Relaxed structures: MoSSe

In MoSSe, every Mo atom was replaced by Sn, W or Re. Each began in the structure of MoSSe, and the atoms and the lattice relaxed within its symmetry.

SnSSe (R3m), held on the lattice of MoSSe, relaxed in PBE+D3(BJ) (VASP):
{"group": "R3m", "cell": {"a": 3.216, "c": 18.39}, "sites": [["S", "3a", 0, 0, 0.2306], ["Se", "3a", 0, 0, 0.4427], ["Sn", "3a", 0, 0, 0.9927]]}
